Triclinic Cu8Zn2GaGe from first principles

This crystal was built from Cu4ZnGa (C2/m) by replacing 50% of the Ga by Ge in an ordered pattern.

PBEsol: plane-wave DFT (GPAW), gave the structure
MACE-MPA-0: machine-learned potential, relaxed for itself

Computing times, on virtual CPUs of a shared Intel Xeon server
Method | k-points | One run
PBEsol (GPAW) | 10×9×7 | 8.1 min on 8 CPUs
r2SCAN (VASP) | 10×9×7 | not given
MACE-MPA-0 | n/a | under 1 s on 1 CPU
One run is the wall time to compute the 12-atom cell from scratch, at fixed geometry with those k-points, plus any analysis of its bands, orbitals and charges, which differs between methods.

The density of states is a broadened average over interpolated bands, and can be 20% or more from the value at the Fermi level itself. The k-mesh alone can make changes of about 3% in the density of states, so its trend here is hardly resolved.

{"space_group": "P-1 (No. 2)", "abc_angstrom": [4.508, 5.449, 6.657], "angles": [101.86, 98.91, 107.61], "sites": [["Cu", "2i", 0.5043, 0.667, 0.1645], ["Cu", "2i", 0.5034, 0.1673, 0.1639], ["Cu", "2i", 0, 0.0835, 0.3322], ["Cu", "2i", 0.0001, 0.4171, 0.6674], ["Zn", "2i", 0.0015, 0.2509, 0.0014], ["Ge", "1f", 0.5, 0, 0.5], ["Ga", "1h", 0.5, 0.5, 0.5]]}

Formation energy (eV/atom): PBEsol gives −0.059, MACE-MPA-0 gives −0.049
Volume per atom (Å³): PBEsol gives 12.36, MACE-MPA-0 gives 12.89
Bulk modulus (GPa): MACE-MPA-0 gives 116
Density of states within 0.4 eV of E_F (states/eV per atom): PBEsol gives 0.27

It has no band gap in PBEsol.

At 0 K, MACE-MPA-0 finds no imaginary vibration in a supercell of 48 atoms.